Relaxed structures: HfNb2IrO8

One point defect at a time was put into HfNb2IrO8: Hf-on-Nb antisite; O interstitial. The perfect cell has 24 atoms. Its lattice was held, and the atoms relaxed.

A neutral Hf-on-Nb antisite in HfNb2IrO8 (Cmmm), 24-atom cell, relaxed in r2SCAN:
24
Lattice="6.7867 0 0 0 -6.818 0 -3.3933 3.409 -6.0977" pbc="T T T"
O 3.393 -1.384 -6.082
O 3.393 1.384 -6.082
O -2.041 -3.409 -4.59
O 2.041 -3.409 -4.59
O -1.398 0 -4.599
O 1.398 0 -4.599
Nb 3.393 0 -4.641
Hf 0 -3.409 -4.536
Hf 3.393 -3.409 -3.057
O 0 -4.742 -2.992
O 0 -2.076 -2.992
O 3.393 -1.308 -3.047
Hf 0 0 -3.027
O 3.393 1.308 -3.047
O 1.988 -3.409 -1.5
O 4.798 -3.409 -1.5
O 1.409 0 -1.532
Nb 3.393 0 -1.492
O 5.378 0 -1.532
Nb 0 -3.409 -1.413
O 3.393 -5.462 -0.095
O 3.393 -1.356 -0.095
Ir 3.393 -3.409 -0.009
Ir 0 0 -0.024

A neutral Hf-on-Nb antisite in HfNb2IrO8 (Cmmm), 24-atom cell, relaxed in PBEsol:
24
Lattice="6.7991 0 0 0 -6.8107 0 -3.3996 3.4053 -6.0275" pbc="T T T"
O 3.4 -1.398 -6.01
O 3.4 1.398 -6.01
O -2.04 -3.405 -4.552
O 2.04 -3.405 -4.552
O -1.405 0 -4.558
O 1.405 0 -4.558
Nb 3.4 0 -4.585
Hf 0 -3.405 -4.482
O 0 -4.741 -2.954
Hf 3.4 -3.405 -3.017
O 0 -2.069 -2.954
O 3.4 -1.313 -3.016
Hf 0 0 -2.988
O 3.4 1.313 -3.016
O 1.988 -3.405 -1.468
O 4.812 -3.405 -1.468
O 1.417 0 -1.503
Nb 3.4 0 -1.476
O 5.382 0 -1.503
Nb 0 -3.405 -1.395
O 3.4 -5.437 -0.101
O 3.4 -1.374 -0.101
Ir 3.4 -3.405 -0.005
Ir 0 0 -0.031

A neutral O interstitial in HfNb2IrO8 (Cmmm), 24-atom cell, relaxed in r2SCAN:
25
Lattice="6.7867 0 0 0 -6.818 0 -3.3933 3.409 -6.0977" pbc="T T T"
Ir -0.02 -0.008 -6.024
O -0.02 2.076 -6.044
O -2.18 -2.811 -4.638
O 2.141 -2.811 -4.638
O -1.53 -0.134 -4.593
O 1.491 -0.134 -4.593
Nb -0.02 -3.408 -4.442
Nb 3.374 -0.739 -4.44
O -1.164 -4.582 -3.369
O 1.125 -4.582 -3.369
Hf -0.02 0.417 -3.195
Hf 3.374 -3.747 -3.11
O -0.02 -2.022 -3.068
O 3.374 0.946 -3.124
O 3.374 -1.557 -2.752
O 1.353 -0.006 -1.629
O 5.394 -0.006 -1.629
O 2.032 -3.37 -1.433
O 4.715 -3.37 -1.433
Nb -0.02 -3.113 -1.422
Nb 3.374 0 -1.428
O -0.02 -4.708 -0.248
Ir -0.02 -6.686 -0.107
O -0.02 -1.899 -0.1
O 3.374 -5.481 -0.043

A neutral O interstitial in HfNb2IrO8 (Cmmm), 24-atom cell, relaxed in PBEsol:
25
Lattice="6.7991 0 0 0 -6.8107 0 -3.3996 3.4053 -6.0275" pbc="T T T"
O -0.02 2.071 -5.958
Ir -0.02 0.014 -5.918
O -2.175 -2.848 -4.604
O 2.136 -2.848 -4.604
O -1.551 -0.099 -4.539
O 1.512 -0.099 -4.539
Nb -0.02 -3.355 -4.399
Nb 3.38 -0.737 -4.401
O -1.145 -4.52 -3.228
O 1.105 -4.52 -3.228
O -0.02 -1.963 -3.08
Hf -0.02 0.421 -3.146
O 3.38 0.956 -3.107
Hf 3.38 -3.753 -3.049
O 3.38 -1.561 -2.721
O 1.37 -0.016 -1.609
O 5.39 -0.016 -1.609
Nb -0.02 -3.228 -1.49
O 2.057 -3.378 -1.376
O 4.703 -3.378 -1.376
Nb 3.38 0 -1.408
O -0.02 -1.904 -0.25
O -0.02 -4.761 -0.239
Ir -0.02 -6.728 -0.121
O 3.38 -5.43 -0.054
